Relaxed structures: SnSi2O6

Biaxial strain was applied to SnSi2O6 in the (001) plane. Positive strain is tensile. Indices refer to the conventional cell of the ordered crystal (C222). The atoms and the rest of the lattice relaxed, so that the only stress is the imposed one.

SnSi2O6 (C222), -2.4% biaxial strain in the (001) plane, relaxed in r2SCAN (VASP):
{"group": "C222", "cell": {"a": 5.064, "b": 9.325, "c": 6.053}, "sites": [["O", "4h", 0, 0.2303, 0.5], ["O", "8l", 0.2302, 0.3909, 0.1878], ["Si", "4k", 0.25, 0.25, 0.3413], ["Sn", "2b", 0, 0.5, 0]]}

SnSi2O6 (C222), -2.4% biaxial strain in the (001) plane, relaxed in PBEsol (VASP):
{"group": "C222", "cell": {"a": 5.091, "b": 9.322, "c": 6.058}, "sites": [["O", "4h", 0, 0.2306, 0.5], ["O", "8l", 0.2332, 0.3922, 0.1871], ["Si", "4k", 0.25, 0.25, 0.3407], ["Sn", "2b", 0, 0.5, 0]]}

SnSi2O6 (C222), -1.2% biaxial strain in the (001) plane, relaxed in r2SCAN (VASP):
{"group": "C222", "cell": {"a": 5.126, "b": 9.44, "c": 5.963}, "sites": [["O", "4h", 0, 0.231, 0.5], ["O", "8l", 0.2286, 0.3898, 0.1865], ["Si", "4k", 0.25, 0.25, 0.3412], ["Sn", "2b", 0, 0.5, 0]]}

SnSi2O6 (C222), -1.2% biaxial strain in the (001) plane, relaxed in PBEsol (VASP):
{"group": "C222", "cell": {"a": 5.154, "b": 9.437, "c": 5.967}, "sites": [["O", "4h", 0, 0.2313, 0.5], ["O", "8l", 0.2315, 0.391, 0.1858], ["Si", "4k", 0.25, 0.25, 0.3405], ["Sn", "2b", 0, 0.5, 0]]}

SnSi2O6 (C222), +1.2% biaxial strain in the (001) plane, relaxed in r2SCAN (VASP):
{"group": "C222", "cell": {"a": 5.251, "b": 9.669, "c": 5.775}, "sites": [["O", "4h", 0, 0.2321, 0.5], ["O", "8l", 0.2256, 0.3876, 0.1836], ["Si", "4k", 0.25, 0.25, 0.3407], ["Sn", "2b", 0, 0.5, 0]]}

SnSi2O6 (C222), +1.2% biaxial strain in the (001) plane, relaxed in PBEsol (VASP):
{"group": "C222", "cell": {"a": 5.279, "b": 9.666, "c": 5.78}, "sites": [["O", "4h", 0, 0.2324, 0.5], ["O", "8l", 0.2283, 0.3888, 0.1829], ["Si", "4k", 0.25, 0.25, 0.3402], ["Sn", "2b", 0, 0.5, 0]]}

SnSi2O6 (C222), +2.4% biaxial strain in the (001) plane, relaxed in r2SCAN (VASP):
{"group": "C222", "cell": {"a": 5.313, "b": 9.784, "c": 5.677}, "sites": [["O", "4h", 0, 0.2324, 0.5], ["O", "8l", 0.2243, 0.3866, 0.1819], ["Si", "4k", 0.25, 0.25, 0.3404], ["Sn", "2b", 0, 0.5, 0]]}

SnSi2O6 (C222), +2.4% biaxial strain in the (001) plane, relaxed in PBEsol (VASP):
{"group": "C222", "cell": {"a": 5.342, "b": 9.781, "c": 5.681}, "sites": [["O", "4h", 0, 0.2328, 0.5], ["O", "8l", 0.2271, 0.3878, 0.1812], ["Si", "4k", 0.25, 0.25, 0.3399], ["Sn", "2b", 0, 0.5, 0]]}

SnSi2O6 (C222), +2.4% biaxial strain in the (001) plane, other dimensions held, relaxed in r2SCAN (VASP):
{"group": "C222", "cell": {"a": 5.313, "b": 9.784, "c": 5.87}, "sites": [["O", "4h", 0, 0.229, 0.5], ["O", "8l", 0.2148, 0.3856, 0.1867], ["Si", "4k", 0.25, 0.25, 0.3434], ["Sn", "2b", 0, 0.5, 0]]}

SnSi2O6 (C222), +2.4% biaxial strain in the (001) plane, other dimensions held, relaxed in PBEsol (VASP):
{"group": "C222", "cell": {"a": 5.342, "b": 9.781, "c": 5.875}, "sites": [["O", "4h", 0, 0.2293, 0.5], ["O", "8l", 0.2176, 0.3868, 0.1861], ["Si", "4k", 0.25, 0.25, 0.343], ["Sn", "2b", 0, 0.5, 0]]}
